Relaxed structures: Zr6NbMoC8

In Zr6NbMoC8, one C atom in 24 (site 2 of 4) was replaced by P or S. All runs used one cell of 48 atoms, in which the atoms and the lattice relaxed.

P substituting for C (site 2 of 4) in Zr6NbMoC8 (C2/m), 1 in 24, relaxed in r2SCAN (doubtful: the cells may differ in a second way, such as a distortion that only some of them made, so their differences needn't come from the stated change):
48
Lattice="-4.9456 2.8553 -0.0018 0.0013 5.7129 -0.0009 1.6428 -0.9485 -21.5308" pbc="T T T"
C -0.007 0.004 -20.309
C -1.655 2.862 -20.311
C -3.305 5.715 -20.311
Zr -3.304 3.812 -18.952
Zr -0.007 3.813 -18.951
Zr -1.657 0.957 -18.938
C -3.294 1.902 -17.558
C -0.02 1.902 -17.556
C -1.656 4.779 -17.557
Zr 0.072 -0.042 -16.234
Zr -1.655 2.956 -16.23
Zr -3.387 5.668 -16.231
P -1.662 0.96 -14.738
C -3.301 3.812 -14.732
C -0.005 3.81 -14.731
Zr 0.081 1.938 -13.255
Zr -3.412 1.97 -13.265
Zr -1.637 4.674 -13.256
C -0.032 0.018 -11.898
C -1.652 2.824 -11.937
C -3.27 5.732 -11.938
Mo -1.848 1.067 -10.746
Mo 0.015 3.578 -10.71
Mo -3.09 3.911 -10.711
C -3.274 1.89 -9.498
C 0.01 1.939 -9.501
C -1.673 4.734 -9.502
Zr 0.001 -0.001 -8.238
Zr -1.649 2.852 -8.071
Zr -3.293 5.715 -8.072
C -1.657 0.957 -6.782
C -3.285 3.814 -6.781
C 0.001 3.796 -6.78
Zr -3.302 1.907 -5.383
Zr 0.001 1.9 -5.384
Zr -1.643 4.762 -5.385
C 0 0 -4.044
C -1.648 2.856 -4.03
C -3.296 5.713 -4.031
Zr -1.651 0.953 -2.663
Zr -3.294 3.811 -2.664
Zr 0 3.805 -2.663
C -3.299 1.905 -1.29
C 0 1.904 -1.29
C -1.648 4.761 -1.291
Nb 0 0 -0.034
Nb -1.651 2.857 -0.031
Nb -3.298 5.714 -0.032

P substituting for C (site 2 of 4) in Zr6NbMoC8 (C2/m), 1 in 24, relaxed in PBEsol (doubtful: the cells may differ in a second way, such as a distortion that only some of them made, so their differences needn't come from the stated change):
48
Lattice="-4.8994 2.8287 -0.0009 0.0014 5.6597 -0.0005 1.6301 -0.9411 -21.3463" pbc="T T T"
C -0.003 0.002 -20.136
C -1.637 2.834 -20.138
C -3.271 5.66 -20.139
Zr -1.638 0.946 -18.779
Zr -3.271 3.775 -18.788
Zr -0.004 3.776 -18.788
C -3.256 1.88 -17.406
C -0.019 1.881 -17.405
C -1.637 4.735 -17.406
Zr 0.075 -0.043 -16.088
Zr -1.636 2.925 -16.09
Zr -3.35 5.614 -16.091
P -1.643 0.948 -14.606
C -3.267 3.776 -14.599
C -0.003 3.772 -14.599
Zr -3.369 1.945 -13.138
Zr 0.08 1.93 -13.136
Zr -1.63 4.625 -13.137
C -1.635 2.795 -11.829
C -3.237 5.678 -11.829
C -0.029 0.016 -11.74
Mo -1.779 1.027 -10.647
Mo 0.01 3.606 -10.621
Mo -3.117 3.848 -10.622
C -3.257 1.881 -9.423
C 0.009 1.904 -9.427
C -1.643 4.7 -9.428
Zr 0.001 -0.001 -8.138
Zr -1.633 2.826 -8.03
Zr -3.262 5.661 -8.03
C -1.638 0.946 -6.725
C -3.258 3.776 -6.724
C 0.001 3.765 -6.724
Zr -3.269 1.887 -5.345
Zr 0.002 1.884 -5.346
Zr -1.629 4.716 -5.346
C 0 0 -4.009
C -1.633 2.829 -4
C -3.265 5.659 -4
Zr -1.634 0.944 -2.642
Zr -3.264 3.774 -2.643
Zr 0 3.771 -2.642
C -3.268 1.887 -1.281
C 0 1.887 -1.282
C -1.633 4.716 -1.282
Nb 0 0 -0.034
Nb -1.635 2.83 -0.032
Nb -3.267 5.661 -0.032

S substituting for C (site 2 of 4) in Zr6NbMoC8 (C2/m), 1 in 24, relaxed in r2SCAN (doubtful: the cell's symmetry or starting geometry may have kept it from a lower structure):
48
Lattice="-4.9451 2.8551 0 0.0003 5.7107 0 1.6484 -0.9517 -21.4418" pbc="T T T"
C -0.001 0.001 -20.215
C -1.653 2.862 -20.215
C -3.305 5.711 -20.215
Zr -3.301 3.809 -18.862
Zr -0.004 3.81 -18.862
Zr -1.653 0.954 -18.834
C -3.287 1.898 -17.451
C -0.018 1.898 -17.451
C -1.653 4.777 -17.451
Zr 0.094 -0.054 -16.153
Zr -1.653 2.971 -16.154
Zr -3.399 5.656 -16.154
C -3.301 3.809 -14.661
C -0.004 3.81 -14.661
S -1.654 0.955 -14.645
Zr -3.414 1.971 -13.153
Zr 0.106 1.969 -13.156
Zr -1.652 4.634 -13.155
C -0.045 0.026 -11.86
C -1.652 2.812 -11.866
C -3.261 5.736 -11.866
Mo -1.66 0.958 -10.73
Mo -3.289 3.819 -10.648
Mo -0.006 3.794 -10.648
C -3.324 1.919 -9.485
C 0.02 1.921 -9.483
C -1.653 4.732 -9.483
Zr -0.009 0.005 -8.132
Zr -1.653 2.85 -8.123
Zr -3.294 5.717 -8.123
C -1.653 0.954 -6.763
C -3.3 3.81 -6.755
C -0.004 3.809 -6.755
Zr -3.304 1.907 -5.389
Zr -0.001 1.907 -5.39
Zr -1.652 4.758 -5.39
C -0.004 0.002 -4.02
C -1.653 2.857 -4.019
C -3.301 5.713 -4.019
Zr -1.652 0.954 -2.659
Zr -3.301 3.81 -2.657
Zr -0.005 3.809 -2.657
C -3.301 1.906 -1.28
C -0.005 1.906 -1.284
C -1.653 4.761 -1.284
Nb -0.003 0.001 -0.015
Nb -1.656 2.856 -0.015
Nb -3.301 5.717 -0.015

S substituting for C (site 2 of 4) in Zr6NbMoC8 (C2/m), 1 in 24, relaxed in PBEsol (doubtful: the cell's symmetry or starting geometry may have kept it from a lower structure):
48
Lattice="-4.9013 2.8298 0.0004 0.0002 5.6599 0.0002 1.635 -0.944 -21.2745" pbc="T T T"
C 0 0 -20.06
C -1.637 2.835 -20.06
C -3.274 5.66 -20.059
Zr -1.637 0.945 -18.692
Zr -3.271 3.775 -18.712
Zr -0.003 3.775 -18.712
C -3.255 1.879 -17.32
C -0.019 1.879 -17.32
C -1.637 4.736 -17.32
Zr 0.088 -0.051 -16.026
Zr -1.637 2.937 -16.026
Zr -3.362 5.609 -16.026
S -1.638 0.945 -14.533
C -3.271 3.775 -14.545
C -0.003 3.775 -14.545
Zr -3.373 1.947 -13.055
Zr 0.098 1.947 -13.059
Zr -1.637 4.601 -13.059
C -0.038 0.022 -11.759
C -1.637 2.792 -11.76
C -3.236 5.682 -11.76
Mo -1.635 0.944 -10.631
Mo -3.268 3.781 -10.573
Mo -0.007 3.769 -10.573
C -3.29 1.899 -9.414
C 0.014 1.899 -9.411
C -1.637 4.699 -9.41
Zr -0.008 0.004 -8.062
Zr -1.638 2.827 -8.06
Zr -3.268 5.665 -8.059
C -1.638 0.946 -6.708
C -3.272 3.776 -6.702
C -0.004 3.775 -6.703
Zr -3.274 1.89 -5.344
Zr -0.002 1.89 -5.345
Zr -1.638 4.717 -5.344
C -0.004 0.002 -3.989
C -1.638 2.832 -3.989
C -3.272 5.663 -3.988
Zr -1.638 0.945 -2.635
Zr -3.272 3.776 -2.634
Zr -0.005 3.775 -2.634
C -3.272 1.889 -1.271
C -0.004 1.889 -1.274
C -1.638 4.719 -1.274
Nb -0.003 0.002 -0.016
Nb -1.64 2.831 -0.016
Nb -3.272 5.664 -0.016
